Relaxed structures: Y2Sc3In2N7

Biaxial strain was applied to Y2Sc3In2N7 in the (0001) plane. Positive strain is tensile. The atoms and the rest of the lattice relaxed, so that the only stress is the imposed one.

Y2Sc3In2N7 (R3m), -1% biaxial strain in the (0001) plane, relaxed in PBEsol (VASP):
{"group": "R3m", "cell": {"a": 3.264, "c": 55.873}, "sites": [["In", "3a", 0, 0, 0.5707], ["In", "3a", 0, 0, 0.7144], ["N", "3a", 0, 0, 0.0719], ["N", "3a", 0, 0, 0.2129], ["N", "3a", 0, 0, 0.3566], ["N", "3a", 0, 0, 0.5014], ["N", "3a", 0, 0, 0.6451], ["N", "3a", 0, 0, 0.7834], ["N", "3a", 0, 0, 0.9281], ["Sc", "3a", 0, 0, 0.0016], ["Sc", "3a", 0, 0, 0.4272], ["Sc", "3a", 0, 0, 0.8579], ["Y", "3a", 0, 0, 0.1426], ["Y", "3a", 0, 0, 0.2862]]}

Y2Sc3In2N7 (R3m), -0.5% biaxial strain in the (0001) plane, relaxed in PBEsol (VASP):
{"group": "R3m", "cell": {"a": 3.281, "c": 55.719}, "sites": [["In", "3a", 0, 0, 0.2856], ["In", "3a", 0, 0, 0.4293], ["N", "3a", 0, 0, 0.0719], ["N", "3a", 0, 0, 0.2166], ["N", "3a", 0, 0, 0.3549], ["N", "3a", 0, 0, 0.4986], ["N", "3a", 0, 0, 0.6434], ["N", "3a", 0, 0, 0.7871], ["N", "3a", 0, 0, 0.9281], ["Sc", "3a", 0, 0, 0.1421], ["Sc", "3a", 0, 0, 0.5728], ["Sc", "3a", 0, 0, 0.9984], ["Y", "3a", 0, 0, 0.7138], ["Y", "3a", 0, 0, 0.8574]]}

Y2Sc3In2N7 (R3m), +0.5% biaxial strain in the (0001) plane, relaxed in PBEsol (VASP):
{"group": "R3m", "cell": {"a": 3.314, "c": 55.414}, "sites": [["In", "3a", 0, 0, 0.2856], ["In", "3a", 0, 0, 0.4293], ["N", "3a", 0, 0, 0.0719], ["N", "3a", 0, 0, 0.2166], ["N", "3a", 0, 0, 0.355], ["N", "3a", 0, 0, 0.4986], ["N", "3a", 0, 0, 0.6435], ["N", "3a", 0, 0, 0.7871], ["N", "3a", 0, 0, 0.9281], ["Sc", "3a", 0, 0, 0.142], ["Sc", "3a", 0, 0, 0.5728], ["Sc", "3a", 0, 0, 0.9984], ["Y", "3a", 0, 0, 0.7138], ["Y", "3a", 0, 0, 0.8574]]}

Y2Sc3In2N7 (R3m), +1% biaxial strain in the (0001) plane, relaxed in PBEsol (VASP):
{"group": "R3m", "cell": {"a": 3.33, "c": 55.261}, "sites": [["In", "3a", 0, 0, 0.2856], ["In", "3a", 0, 0, 0.4292], ["N", "3a", 0, 0, 0.0719], ["N", "3a", 0, 0, 0.2166], ["N", "3a", 0, 0, 0.355], ["N", "3a", 0, 0, 0.4986], ["N", "3a", 0, 0, 0.6435], ["N", "3a", 0, 0, 0.7871], ["N", "3a", 0, 0, 0.9281], ["Sc", "3a", 0, 0, 0.142], ["Sc", "3a", 0, 0, 0.5728], ["Sc", "3a", 0, 0, 0.9984], ["Y", "3a", 0, 0, 0.7138], ["Y", "3a", 0, 0, 0.8574]]}

Y2Sc3In2N7 (R3m), +1% biaxial strain in the (0001) plane, other dimensions held, relaxed in PBEsol (VASP):
{"group": "R3m", "cell": {"a": 3.33, "c": 55.566}, "sites": [["In", "3a", 0, 0, 0.2856], ["In", "3a", 0, 0, 0.4292], ["N", "3a", 0, 0, 0.0719], ["N", "3a", 0, 0, 0.2165], ["N", "3a", 0, 0, 0.355], ["N", "3a", 0, 0, 0.4986], ["N", "3a", 0, 0, 0.6435], ["N", "3a", 0, 0, 0.7871], ["N", "3a", 0, 0, 0.9281], ["Sc", "3a", 0, 0, 0.142], ["Sc", "3a", 0, 0, 0.5728], ["Sc", "3a", 0, 0, 0.9984], ["Y", "3a", 0, 0, 0.7138], ["Y", "3a", 0, 0, 0.8574]]}
